Computed properties of Ca10LiIn (P-1)

This crystal was derived from Ca5Mg (C2/m) by replacing Mg by In, then replacing 50% of the In by Li in an ordered pattern.

We optimised the atoms and lattice with plane-wave r2SCAN in our DFT code, keeping the symmetry. For comparison we relaxed it with the hybrid HSE06 (our DFT code), PBEsol (our DFT code) and the machine-learned potential PET-OMat-S.

Computing times, on virtual CPUs of a shared AMD EPYC server
Method | k-points | One run
r2SCAN (our DFT code) | 5×4×4 | 71 s on 2 CPUs
r2SCAN (GPAW) | 5×4×4 | not given
PBEsol (our DFT code) | 5×4×4 | 80 s on 1 CPU
r2SCAN+SOC (our DFT code) | 5×4×4 | 1.9 min on 4 CPUs
HSE06 (our DFT code) | 5×4×4 | 77 s on 8 CPUs
HISS (our DFT code) | 5×4×4 | 87 s on 8 CPUs
PET-OMat-S | n/a | under 1 s on 1 CPU
One run is the wall time to compute the 12-atom cell from scratch, at fixed geometry with those k-points, plus any analysis of its bands, orbitals and charges, which differs between methods.

HSE06 tends to make a metal's bands too wide and its moments too large, so a GGA is often nearer to measurement. The density of states is a broadened average over interpolated bands, and can be 20% or more from the value at the Fermi level itself.

{"space_group": "P-1 (No. 2)", "abc_angstrom": [7.017, 8.069, 9.464], "angles": [102.31, 106.71, 106.7], "sites": [["Li", "1f", 0.5, 0, 0.5], ["In", "1h", 0.5, 0.5, 0.5], ["Ca", "2i", 0.0052, 0.7496, 0.0028], ["Ca", "2i", 0.5441, 0.6809, 0.2039], ["Ca", "2i", 0.5377, 0.1906, 0.1987], ["Ca", "2i", 0.0822, 0.1149, 0.3587], ["Ca", "2i", 0.0872, 0.6085, 0.3632]]}

Property | r2SCAN | HSE06 | PBEsol | PET-OMat-S
Formation energy (eV/atom) | −0.086 | −0.069 | −0.072 | −0.062
Volume per atom (Å³) | 38.78 | 39.40 | 36.64 | 38.34
Bulk modulus (GPa) | n/a | n/a | 19 | 18
Density of states within 0.4 eV of E_F (states/eV per atom) | 1.00 | 0.81 | 1.11 | n/a
Shear modulus (GPa) | n/a | n/a | 10 | 9
Debye temperature from elasticity (K) | n/a | n/a | 224 | 209

It has no band gap in r2SCAN. It has none in HSE06 or HISS either.

At 0 K, PBEsol finds no imaginary vibration at the zone centre.